Relaxed structures: MnFe3PtNi3

The amount of Zn in MnFe3PtNi3 was varied, by putting it in place of one Ni atom (site 2 of 3) in cells of 32 and 16 atoms. In each cell the atoms and the lattice relaxed.

MnFe3PtNi3 (Imm2), spin-polarized, relaxed in PBEsol:
{"group": "Imm2", "cell": {"a": 3.561, "b": 3.585, "c": 14.392}, "sites": [["Fe", "2a", 0, 0, 0.4946], ["Fe", "2a", 0, 0, 0.7554], ["Fe", "2a", 0, 0, 0.9955], ["Mn", "2a", 0, 0, 0.2544], ["Ni", "2b", 0, 0.5, 0.1235], ["Ni", "2b", 0, 0.5, 0.3755], ["Ni", "2b", 0, 0.5, 0.8759], ["Pt", "2b", 0, 0.5, 0.6253]]}

Zn substituting for Ni (site 2 of 3) in MnFe3PtNi3 (Imm2), 8.33% Zn, spin-polarized, relaxed in PBEsol:
32
Lattice="-7.1619 0.0006 -0.001 1.7916 -1.7927 7.2276 -3.5816 7.1657 -0.0017" pbc="T T T"
Fe -7.133 3.589 0.048
Fe -3.61 3.586 0.038
Fe -8.96 5.404 0.049
Fe -3.581 -0.006 0.064
Fe 0 -0.002 0.056
Fe -5.372 1.79 0.079
Fe -1.791 1.762 0.056
Fe -5.365 5.377 0.074
Ni -5.372 -0.005 1.788
Ni -1.79 0.005 1.789
Ni -7.15 1.782 1.8
Ni -3.593 1.782 1.798
Ni -5.371 3.583 1.792
Zn -1.791 3.583 1.792
Ni -7.149 5.384 1.799
Ni -3.593 5.385 1.798
Fe -3.58 0.002 3.536
Fe 0.001 -0.002 3.543
Fe -3.611 3.58 3.546
Mn -5.374 1.786 3.556
Mn -1.787 1.76 3.573
Fe -7.131 3.582 3.552
Mn -8.952 5.405 3.568
Mn -5.371 5.379 3.553
Pt -5.368 0.007 5.426
Pt -1.793 -0.011 5.427
Ni -3.579 1.79 5.436
Pt -5.369 3.584 5.423
Pt -1.792 3.584 5.398
Ni -7.163 5.375 5.438
Ni -3.579 5.373 5.439
Ni -7.163 1.791 5.456

Zn substituting for Ni (site 2 of 3) in MnFe3PtNi3 (Imm2), 16.7% Zn, spin-polarized, relaxed in PBEsol:
16
Lattice="3.5768 3.5846 0 3.5764 -3.5842 0 -1.7884 -1.7923 -7.2771" pbc="T T T"
Fe 3.581 -3.561 -7.224
Fe 1.805 -1.789 -7.235
Fe 5.348 -1.795 -7.235
Fe 3.572 -0.023 -7.224
Ni 1.788 -3.584 -5.463
Zn 0 -1.792 -5.471
Ni 3.577 -1.792 -5.474
Ni 1.788 0 -5.461
Mn 3.576 -3.563 -3.678
Fe 1.808 -1.791 -3.697
Fe 5.345 -1.793 -3.697
Mn 3.577 -0.021 -3.678
Pt 3.577 -1.792 -1.808
Ni 1.788 0 -1.787
Ni 5.365 0 -1.803
Pt 3.577 1.792 -1.837

Zn substituting for Ni (site 2 of 3) in MnFe3PtNi3 (Imm2), 16.7% Zn, spin-polarized, relaxed in HSE06 (doubtful):
16
Lattice="3.8669 3.8788 0 3.8711 -3.8829 0 -1.9334 -1.9394 -6.9649" pbc="T T T"
Fe 3.934 -3.808 -6.938
Fe 5.759 -1.979 -6.919
Fe 1.981 -1.906 -6.919
Fe 3.806 -0.077 -6.938
Zn 0.001 -1.94 -5.261
Ni 1.937 -3.882 -5.232
Ni 3.87 -1.942 -5.208
Ni 1.934 -0.001 -5.208
Mn 3.875 -3.833 -3.509
Fe 5.776 -1.953 -3.544
Fe 1.964 -1.932 -3.544
Mn 3.865 -0.052 -3.509
Ni 5.803 -0.003 -1.789
Pt 3.868 1.938 -1.812
Ni 1.934 -0.001 -1.677
Pt 3.87 -1.942 -1.642
